Trigonal YTi2Si2 from first principles

This crystal was built from YAl2Si2 (P-3m1) by replacing Al by Ti.

Structure relaxed by PBEsol in a DFT program. Relaxed separately: the machine-learned potential PET-OMat-S.

Computing times, on virtual CPUs of a shared Intel Xeon (Granite Rapids) server
Method | k-points | One run
PBEsol | 11×11×6 | 2.5 min on 1 CPU
PET-OMat-S | n/a | under 1 s on 1 CPU
One run is the wall time to compute the 5-atom cell from scratch, at fixed geometry with those k-points, plus any analysis of its bands, orbitals and charges, which differs between methods.

The density of states is a broadened average over interpolated bands, and can be 20% or more from the value at the Fermi level itself. Bulk YTi2Si2 was computed with parallel spins. At its relaxed geometry under PBEsol, the lower of two antiparallel starts ends within 15 meV per magnetic atom, so the true order is left open.

data_YTi2Si2
_symmetry_space_group_name_H-M 'P-3m1'
_symmetry_Int_Tables_number 164
_cell_length_a 4.066
_cell_length_b 4.066
_cell_length_c 7.065
_cell_angle_alpha 90
_cell_angle_beta 90
_cell_angle_gamma 120
loop_
_atom_site_label
_atom_site_fract_x
_atom_site_fract_y
_atom_site_fract_z
Ti1 0.6667 0.3333 0.3777
Si1 0.3333 0.6667 0.245
Y1 0 0 0

At 0 K, PET-OMat-S finds no imaginary vibration in a supercell of 20 atoms.

Formation energy (eV/atom): PBEsol gives −0.428, PET-OMat-S gives −0.401
Spin moment per atom (μB): PBEsol gives 0.33
Volume per atom (Å³): PBEsol gives 20.23, PET-OMat-S gives 20.86
Bulk modulus (GPa): PET-OMat-S gives 79
Density of states at E_F (states/eV per atom): PBEsol gives 0.76

It has no band gap in PBEsol, and the states at the Fermi level are mainly Ti d.